Relaxed structures: NiZnAl4

Films of NiZnAl4 with (100) faces were cut to different thicknesses. Each has the bulk's composition, and bare surfaces. The in-plane lattice was held at the bulk's, and all atoms relaxed.

The (100) surface of NiZnAl4 (I422), 6.0 Å film, relaxed in PBEsol:
12
Lattice="6.0437 0 0 0 4.7866 0 0 0 17.9337" pbc="T T F"
Al 4.983 0.802 6.597
Al 1.06 3.985 6.597
Zn 3.022 2.393 7.07
Ni 3.022 0 7.677
Al 1.016 1.267 8.406
Al 5.028 3.519 8.406
Al 4.038 1.126 9.527
Al 2.006 3.661 9.527
Ni 0 2.393 10.257
Zn 0 0 10.864
Al 1.961 1.592 11.336
Al 4.082 3.195 11.336

The (100) surface of NiZnAl4 (I422), 9.1 Å film, relaxed in PBEsol:
18
Lattice="6.0437 0 0 0 4.7866 0 0 0 20.9577" pbc="T T F"
Al 5.02 0.83 6.727
Al 1.023 3.957 6.727
Zn 3.022 2.393 7.136
Ni 3.022 0 7.714
Al 1.025 1.302 8.449
Al 5.018 3.485 8.449
Al 3.985 1.234 9.549
Al 2.058 3.553 9.549
Zn 0 0 10.479
Ni 0 2.393 10.479
Al 2.058 1.234 11.408
Al 3.985 3.553 11.408
Al 5.018 1.302 12.509
Al 1.025 3.485 12.509
Ni 3.022 0 13.244
Zn 3.022 2.393 13.821
Al 1.023 0.83 14.231
Al 5.02 3.957 14.231

The (100) surface of NiZnAl4 (I422), 12.1 Å film, relaxed in PBEsol:
24
Lattice="6.0437 0 0 0 4.7866 0 0 0 23.9817" pbc="T T F"
Al 5.018 0.827 6.685
Al 1.026 3.96 6.685
Zn 3.022 2.393 7.099
Ni 3.022 0 7.656
Al 1.025 1.287 8.451
Al 5.018 3.5 8.451
Al 3.963 1.219 9.524
Al 2.081 3.567 9.524
Zn 0 0 10.494
Ni 0 2.393 10.488
Al 2.057 1.207 11.428
Al 3.986 3.579 11.428
Al 5.079 1.186 12.553
Al 0.965 3.601 12.553
Ni 3.022 0 13.493
Zn 3.022 2.393 13.488
Al 0.941 1.174 14.457
Al 5.103 3.613 14.457
Al 4.047 1.106 15.53
Al 1.996 3.68 15.53
Ni 0 2.393 16.325
Zn 0 0 16.883
Al 1.996 1.567 17.297
Al 4.047 3.22 17.297
